Relaxed structures: TaMoSi2C4

The Si and Ta atoms of TaMoSi2C4 were arranged in different patterns on the sites that they share. All patterns used one cell of 16 atoms with 6 of these sites, and the atoms and the lattice relaxed.

TaMoSi2C4 (P3m1), P3m1 order with 20% unlike pairs, relaxed in r2SCAN (VASP):
{"group": "P3m1", "cell": {"a": 3.149, "c": 11.036}, "sites": [["C", "1a", 0, 0, 0.7524], ["C", "1b", "1/3", "2/3", 0.0281], ["C", "1b", "1/3", "2/3", 0.4795], ["C", "1c", "2/3", "1/3", 0.2528], ["Mo", "1b", "1/3", "2/3", 0.6724], ["Si", "1b", "1/3", "2/3", 0.2002], ["Si", "1c", "2/3", "1/3", 0.4279], ["Ta", "1a", 0, 0, 0.9386]]}

TaMoSi2C4 (P3m1), P3m1 order with 20% unlike pairs, relaxed in PBEsol (GPAW):
{"group": "P3m1", "cell": {"a": 3.136, "c": 11.014}, "sites": [["C", "1a", 0, 0, 0.2487], ["C", "1b", "1/3", "2/3", 0.5187], ["C", "1b", "1/3", "2/3", 0.9723], ["C", "1c", "2/3", "1/3", 0.7466], ["Mo", "1b", "1/3", "2/3", 0.328], ["Si", "1b", "1/3", "2/3", 0.7997], ["Si", "1c", "2/3", "1/3", 0.5713], ["Ta", "1a", 0, 0, 0.0627]]}

TaMoSi2C4 (P3m1), P3m1 order with 40% unlike pairs, relaxed in r2SCAN (VASP):
{"group": "P3m1", "cell": {"a": 3.163, "c": 11.072}, "sites": [["C", "1a", 0, 0, 0.0107], ["C", "1a", 0, 0, 0.5132], ["C", "1b", "1/3", "2/3", 0.7349], ["C", "1c", "2/3", "1/3", 0.2366], ["Mo", "1a", 0, 0, 0.3187], ["Si", "1b", "1/3", "2/3", 0.5586], ["Si", "1c", "2/3", "1/3", 0.0602], ["Ta", "1a", 0, 0, 0.8152]]}

TaMoSi2C4 (P3m1), P3m1 order with 40% unlike pairs, relaxed in PBEsol (GPAW):
{"group": "P3m1", "cell": {"a": 3.146, "c": 11.072}, "sites": [["C", "1a", 0, 0, 0.7631], ["C", "1b", "1/3", "2/3", 0.4881], ["C", "1b", "1/3", "2/3", 0.9903], ["C", "1c", "2/3", "1/3", 0.2656], ["Mo", "1b", "1/3", "2/3", 0.6798], ["Si", "1a", 0, 0, 0.9392], ["Si", "1c", "2/3", "1/3", 0.442], ["Ta", "1b", "1/3", "2/3", 0.1839]]}

TaMoSi2C4 (P3m1), P3m1 order with 30% unlike pairs, relaxed in r2SCAN (VASP):
{"group": "P3m1", "cell": {"a": 3.166, "c": 22.035}, "sites": [["C", "1a", 0, 0, 0.1348], ["C", "1a", 0, 0, 0.6119], ["C", "1b", "1/3", "2/3", 0.3856], ["C", "1b", "1/3", "2/3", 0.8833], ["C", "1c", "2/3", "1/3", 0.2464], ["C", "1c", "2/3", "1/3", 0.4985], ["C", "1c", "2/3", "1/3", 0.7519], ["C", "1c", "2/3", "1/3", 0.9963], ["Mo", "1c", "2/3", "1/3", 0.3441], ["Mo", "1c", "2/3", "1/3", 0.8425], ["Si", "1a", 0, 0, 0.2232], ["Si", "1b", "1/3", "2/3", 0.4717], ["Si", "1b", "1/3", "2/3", 0.9712], ["Si", "1c", "2/3", "1/3", 0.5861], ["Ta", "1a", 0, 0, 0.7098], ["Ta", "1c", "2/3", "1/3", 0.0946]]}

TaMoSi2C4 (P3m1), P3m1 order with 30% unlike pairs, relaxed in PBEsol (GPAW):
{"group": "P3m1", "cell": {"a": 3.15, "c": 22.021}, "sites": [["C", "1a", 0, 0, 0.1349], ["C", "1a", 0, 0, 0.6124], ["C", "1b", "1/3", "2/3", 0.3854], ["C", "1b", "1/3", "2/3", 0.8828], ["C", "1c", "2/3", "1/3", 0.247], ["C", "1c", "2/3", "1/3", 0.4987], ["C", "1c", "2/3", "1/3", 0.7525], ["C", "1c", "2/3", "1/3", 0.9965], ["Mo", "1c", "2/3", "1/3", 0.3433], ["Mo", "1c", "2/3", "1/3", 0.8422], ["Si", "1a", 0, 0, 0.2235], ["Si", "1b", "1/3", "2/3", 0.4718], ["Si", "1b", "1/3", "2/3", 0.9709], ["Si", "1c", "2/3", "1/3", 0.5864], ["Ta", "1a", 0, 0, 0.7094], ["Ta", "1c", "2/3", "1/3", 0.0941]]}

TaMoSi2C4 (P3m1), P3m1 order with 10% unlike pairs, relaxed in r2SCAN (VASP):
{"group": "P3m1", "cell": {"a": 3.17, "c": 21.91}, "sites": [["C", "1a", 0, 0, 0.1226], ["C", "1a", 0, 0, 0.6246], ["C", "1b", "1/3", "2/3", 0.3729], ["C", "1b", "1/3", "2/3", 0.8949], ["C", "1c", "2/3", "1/3", 0.0084], ["C", "1c", "2/3", "1/3", 0.2368], ["C", "1c", "2/3", "1/3", 0.4854], ["C", "1c", "2/3", "1/3", 0.7642], ["Mo", "1c", "2/3", "1/3", 0.3334], ["Mo", "1c", "2/3", "1/3", 0.8538], ["Si", "1a", 0, 0, 0.2104], ["Si", "1b", "1/3", "2/3", 0.4618], ["Si", "1b", "1/3", "2/3", 0.981], ["Si", "1c", "2/3", "1/3", 0.0958], ["Ta", "1a", 0, 0, 0.7199], ["Ta", "1c", "2/3", "1/3", 0.586]]}

TaMoSi2C4 (P3m1), P3m1 order with 10% unlike pairs, relaxed in PBEsol (GPAW):
{"group": "P3m1", "cell": {"a": 3.158, "c": 21.869}, "sites": [["C", "1a", 0, 0, 0.1228], ["C", "1a", 0, 0, 0.6245], ["C", "1b", "1/3", "2/3", 0.3729], ["C", "1b", "1/3", "2/3", 0.8941], ["C", "1c", "2/3", "1/3", 0.0083], ["C", "1c", "2/3", "1/3", 0.2375], ["C", "1c", "2/3", "1/3", 0.4861], ["C", "1c", "2/3", "1/3", 0.7643], ["Mo", "1c", "2/3", "1/3", 0.3331], ["Mo", "1c", "2/3", "1/3", 0.8533], ["Si", "1a", 0, 0, 0.2109], ["Si", "1b", "1/3", "2/3", 0.4621], ["Si", "1b", "1/3", "2/3", 0.9807], ["Si", "1c", "2/3", "1/3", 0.096], ["Ta", "1a", 0, 0, 0.7194], ["Ta", "1c", "2/3", "1/3", 0.5859]]}
